Relaxed structures: Ge5Si

One point defect at a time was put into Ge5Si: Si vacancy; Si interstitial. The perfect cell has 36 atoms. Its lattice was held, and the atoms relaxed.

A neutral Si vacancy in Ge5Si (P-3m1), 36-atom cell, spin-polarized, relaxed in r2SCAN (VASP):
{"group": "P31m", "cell": {"a": 6.864, "c": 19.646}, "sites": [["Ge", "1a", 0, 0, 0.0414], ["Ge", "1a", 0, 0, 0.3523], ["Ge", "1a", 0, 0, 0.478], ["Ge", "1a", 0, 0, 0.6899], ["Ge", "1a", 0, 0, 0.8159], ["Ge", "2b", "1/3", "2/3", 0.0223], ["Ge", "2b", "1/3", "2/3", 0.348], ["Ge", "2b", "1/3", "2/3", 0.4753], ["Ge", "2b", "1/3", "2/3", 0.6921], ["Ge", "2b", "1/3", "2/3", 0.8193], ["Ge", "3c", 0, 0.6648, 0.5205], ["Ge", "3c", 0, 0.6651, 0.6471], ["Ge", "3c", 0, 0.6711, 0.3046], ["Ge", "3c", 0, 0.6761, 0.9829], ["Ge", "3c", 0, 0.6851, 0.1779], ["Si", "2b", "1/3", "2/3", 0.1439], ["Si", "3c", 0, 0.6707, 0.859]]}

A neutral Si vacancy in Ge5Si (P-3m1), 36-atom cell, spin-polarized, relaxed in PBEsol (GPAW):
{"group": "P31m", "cell": {"a": 6.886, "c": 19.655}, "sites": [["Ge", "1a", 0, 0, 0.0534], ["Ge", "1a", 0, 0, 0.3526], ["Ge", "1a", 0, 0, 0.4786], ["Ge", "1a", 0, 0, 0.6889], ["Ge", "1a", 0, 0, 0.8154], ["Ge", "2b", "1/3", "2/3", 0.0236], ["Ge", "2b", "1/3", "2/3", 0.3448], ["Ge", "2b", "1/3", "2/3", 0.473], ["Ge", "2b", "1/3", "2/3", 0.6932], ["Ge", "2b", "1/3", "2/3", 0.8212], ["Ge", "3c", 0, 0.6629, 0.5197], ["Ge", "3c", 0, 0.6635, 0.6471], ["Ge", "3c", 0, 0.6747, 0.3015], ["Ge", "3c", 0, 0.6827, 0.9851], ["Ge", "3c", 0, 0.7011, 0.1735], ["Si", "2b", "1/3", "2/3", 0.1459], ["Si", "3c", 0, 0.6727, 0.8607]]}
